Relaxed structures: La2CuAu3Sn4

Biaxial strain was applied to La2CuAu3Sn4 in the (110) plane. Positive strain is tensile. The atoms and the rest of the lattice relaxed, so that the only stress is the imposed one.

La2CuAu3Sn4 (P-4m2), unstable to distortion according to a learned potential, relaxed in PBEsol (VASP):
{"group": "P-4m2", "cell": {"a": 4.548, "c": 11.215}, "sites": [["Au", "1b", 0.5, 0.5, 0], ["Au", "2g", 0, 0.5, 0.6424], ["Cu", "1a", 0, 0, 0], ["La", "2g", 0, 0.5, 0.2321], ["Sn", "1c", 0.5, 0.5, 0.5], ["Sn", "1d", 0, 0, 0.5], ["Sn", "2g", 0, 0.5, 0.8764]]}

La2CuAu3Sn4 (P-4m2), -1.6% biaxial strain in the (110) plane, relaxed in r2SCAN (VASP):
{"group": "C222", "cell": {"a": 6.392, "b": 6.611, "c": 11.124}, "sites": [["Au", "2b", 0, 0.5, 0], ["Au", "4k", 0.25, 0.25, 0.3596], ["Cu", "2a", 0, 0, 0], ["La", "4k", 0.25, 0.25, 0.7665], ["Sn", "2c", 0, 0.5, 0.5], ["Sn", "2d", 0, 0, 0.5], ["Sn", "4k", 0.25, 0.25, 0.1231]]}

La2CuAu3Sn4 (P-4m2), -1.6% biaxial strain in the (110) plane, relaxed in PBEsol (VASP):
{"group": "C222", "cell": {"a": 6.33, "b": 6.547, "c": 11.035}, "sites": [["Au", "2b", 0, 0.5, 0], ["Au", "4k", 0.25, 0.25, 0.3592], ["Cu", "2a", 0, 0, 0], ["La", "4k", 0.25, 0.25, 0.7661], ["Sn", "2c", 0, 0.5, 0.5], ["Sn", "2d", 0, 0, 0.5], ["Sn", "4k", 0.25, 0.25, 0.1231]]}

La2CuAu3Sn4 (P-4m2), -0.8% biaxial strain in the (110) plane, relaxed in r2SCAN (VASP):
{"group": "C222", "cell": {"a": 6.444, "b": 6.552, "c": 11.215}, "sites": [["Au", "2b", 0, 0.5, 0], ["Au", "4k", 0.25, 0.25, 0.3587], ["Cu", "2a", 0, 0, 0], ["La", "4k", 0.25, 0.25, 0.7675], ["Sn", "2c", 0, 0.5, 0.5], ["Sn", "2d", 0, 0, 0.5], ["Sn", "4k", 0.25, 0.25, 0.1233]]}

La2CuAu3Sn4 (P-4m2), -0.8% biaxial strain in the (110) plane, relaxed in PBEsol (VASP):
{"group": "C222", "cell": {"a": 6.381, "b": 6.489, "c": 11.125}, "sites": [["Au", "2b", 0, 0.5, 0], ["Au", "4k", 0.25, 0.25, 0.3584], ["Cu", "2a", 0, 0, 0], ["La", "4k", 0.25, 0.25, 0.767], ["Sn", "2c", 0, 0.5, 0.5], ["Sn", "2d", 0, 0, 0.5], ["Sn", "4k", 0.25, 0.25, 0.1233]]}

La2CuAu3Sn4 (P-4m2), +0.8% biaxial strain in the (110) plane, relaxed in r2SCAN (VASP):
{"group": "C222", "cell": {"a": 6.444, "b": 6.548, "c": 11.396}, "sites": [["Au", "2b", 0, 0.5, 0], ["Au", "4k", 0.25, 0.25, 0.6429], ["Cu", "2a", 0, 0, 0], ["La", "4k", 0.25, 0.25, 0.2309], ["Sn", "2c", 0, 0.5, 0.5], ["Sn", "2d", 0, 0, 0.5], ["Sn", "4k", 0.25, 0.25, 0.8763]]}

La2CuAu3Sn4 (P-4m2), +0.8% biaxial strain in the (110) plane, relaxed in PBEsol (VASP):
{"group": "C222", "cell": {"a": 6.379, "b": 6.484, "c": 11.304}, "sites": [["Au", "2b", 0, 0.5, 0], ["Au", "4k", 0.25, 0.25, 0.6432], ["Cu", "2a", 0, 0, 0], ["La", "4k", 0.25, 0.25, 0.2313], ["Sn", "2c", 0, 0.5, 0.5], ["Sn", "2d", 0, 0, 0.5], ["Sn", "4k", 0.25, 0.25, 0.8762]]}

La2CuAu3Sn4 (P-4m2), +1.6% biaxial strain in the (110) plane, relaxed in r2SCAN (VASP):
{"group": "C222", "cell": {"a": 6.395, "b": 6.6, "c": 11.486}, "sites": [["Au", "2b", 0, 0.5, 0], ["Au", "4k", 0.25, 0.25, 0.6436], ["Cu", "2a", 0, 0, 0], ["La", "4k", 0.25, 0.25, 0.2302], ["Sn", "2c", 0, 0.5, 0.5], ["Sn", "2d", 0, 0, 0.5], ["Sn", "4k", 0.25, 0.25, 0.8761]]}

La2CuAu3Sn4 (P-4m2), +1.6% biaxial strain in the (110) plane, relaxed in PBEsol (VASP):
{"group": "C222", "cell": {"a": 6.33, "b": 6.535, "c": 11.394}, "sites": [["Au", "2b", 0, 0.5, 0], ["Au", "4k", 0.25, 0.25, 0.6439], ["Cu", "2a", 0, 0, 0], ["La", "4k", 0.25, 0.25, 0.2308], ["Sn", "2c", 0, 0.5, 0.5], ["Sn", "2d", 0, 0, 0.5], ["Sn", "4k", 0.25, 0.25, 0.876]]}

La2CuAu3Sn4 (P-4m2), +1.6% biaxial strain in the (110) plane, other dimensions held, relaxed in r2SCAN (VASP):
{"group": "C222", "cell": {"a": 6.496, "b": 6.6, "c": 11.486}, "sites": [["Au", "2b", 0, 0.5, 0], ["Au", "4k", 0.25, 0.25, 0.6429], ["Cu", "2a", 0, 0, 0], ["La", "4k", 0.25, 0.25, 0.2292], ["Sn", "2c", 0, 0.5, 0.5], ["Sn", "2d", 0, 0, 0.5], ["Sn", "4k", 0.25, 0.25, 0.8764]]}

La2CuAu3Sn4 (P-4m2), +1.6% biaxial strain in the (110) plane, other dimensions held, relaxed in PBEsol (VASP):
{"group": "C222", "cell": {"a": 6.433, "b": 6.535, "c": 11.394}, "sites": [["Au", "2b", 0, 0.5, 0], ["Au", "4k", 0.25, 0.25, 0.6432], ["Cu", "2a", 0, 0, 0], ["La", "4k", 0.25, 0.25, 0.2296], ["Sn", "2c", 0, 0.5, 0.5], ["Sn", "2d", 0, 0, 0.5], ["Sn", "4k", 0.25, 0.25, 0.8764]]}
